Computed properties of Sr3VO4 (Pm-3m)

Sr3VO4 was modelled from Mg3VO4 (Pm-3m) by replacing Mg by Sr.

How was it computed?
The DFT code relaxed the cell in PBEsol, with the DFT code's soft PAW datasets, plane waves to 420 eV, Gaussian smearing of 0.1 eV. That geometry also served for the hybrid HSE06. A copy was also relaxed with the machine-learned potential CHGNet 0.3.0.

Computing times, on virtual CPUs of a shared Intel Xeon (Granite Rapids) server
Method | k-points | One run
PBEsol | 5×5×5 | 52 s on 1 CPU
r2SCAN | 5×5×5 | 91 s on 1 CPU
HSE06 | 3×3×3 | 3.3 min on 2 CPUs
CHGNet 0.3.0 | n/a | under 1 s on 1 CPU
One run is the wall time to compute the 16-atom cell from scratch, at fixed geometry with those k-points, plus any analysis of its bands, orbitals and charges, which differs between methods.

A machine-learned potential finds that this structure, once disturbed, distorts and gains at least 29 meV per atom. Bulk Sr3VO4 was computed with one antiparallel order, which can lower its symmetry. At its relaxed geometry under PBEsol, the parallel order ends about 90 meV per magnetic atom higher, and no other order was tried.

Where are the atoms?
{"space_group": "Pm-3m (No. 221)", "abc_angstrom": [4.936, 4.936, 4.936], "angles": [90, 90, 90], "sites": [["O", "3d", 0, 0, 0.5], ["O", "1b", 0.5, 0.5, 0.5], ["Sr", "3c", 0, 0.5, 0.5], ["V", "1a", 0, 0, 0]]}

What is known of its stability?
At 0 K, PBEsol finds it unstable, with imaginary vibration at the zone centre (down to 231i cm⁻¹).

What does the calculation predict?
Property | Method and value
Band gap (eV) | PBEsol gives 1.03, HSE06 gives 3.91
Formation energy (eV/atom) | PBEsol gives −2.298
Volume per atom (Å³) | PBEsol gives 15.04, CHGNet 0.3.0 gives 16.04
Bulk modulus (GPa) | PBEsol gives 107
Harmonic-mean electron mass (m_e) | PBEsol gives 1.478

In PBEsol the gap is direct; the valence edge is mainly V d; the conduction edge is mainly V d.